Computed properties of In2Ga3P3As2 (Cm)

The starting structure is that of GaP (F-43m), with 2/5 of the Ga replaced by In and 2/5 of the P replaced by As in one ordered arrangement.

How was it computed?
We optimised the atoms and lattice with plane-wave PBE in VASP, keeping the symmetry. We then ran the hybrid HSE06@PBE (GPAW) on the result. For comparison we relaxed it with the machine-learned potential PET-OMAD-S+D3(BJ).

Computing times, on virtual CPUs of a shared server
Method | k-points | One run
PBE (VASP) | 6×6×6 | not given
rSCAN (GPAW) | 6×6×6 | 13 min on 8 CPUs
HSE06@PBE (GPAW) | 4×4×4 | 18 min on 4 CPUs
PET-OMAD-S+D3(BJ) | n/a | under 1 s on 1 CPU
One run is the wall time to compute the 10-atom cell from scratch, at fixed geometry with those k-points, plus any analysis of its bands, orbitals and charges, which differs between methods.

The formation energy's elemental references include orthorhombic P.

Where are the atoms?
data_In2Ga3P3As2
_symmetry_space_group_name_H-M 'Cm'
_symmetry_Int_Tables_number 8
_cell_length_a 13.546
_cell_length_b 4.087
_cell_length_c 9.99
_cell_angle_alpha 90
_cell_angle_beta 119.28
_cell_angle_gamma 90
loop_
_atom_site_label
_atom_site_fract_x
_atom_site_fract_y
_atom_site_fract_z
P1 0.1907 0 0.5476
P2 0.6137 0 0.1719
P3 0.0062 0 0.7546
Ga1 0.1928 0 0.7892
Ga2 0.6043 0 0.405
Ga3 0.7976 0 0.1942
As1 0.4008 0 0.3361
As2 0.7898 0 0.9399
In1 0.007 0 0.0118
In2 0.3972 0 0.5997

What is known of its stability?
At 0 K, local-orbital PBE in the program CP2K finds no imaginary vibration at the zone centre.

What does the calculation predict?
Property | Method and value
Band gap (eV) | PBE gives 0.46, HSE06@PBE gives 1.15
Formation energy (eV/atom) | PBE gives −0.312, PET-OMAD-S+D3(BJ) gives −0.243
Volume per atom (Å³) | PBE gives 24.12, PET-OMAD-S+D3(BJ) gives 22.46
Bulk modulus (GPa) | PET-OMAD-S+D3(BJ) gives 72

In PBE the gap is direct; the valence edge is mainly P p and As p; the conduction edge is mainly Ga s and P s. The tight-binding model GFN1-xTB has no result, as it failed a test of convergence.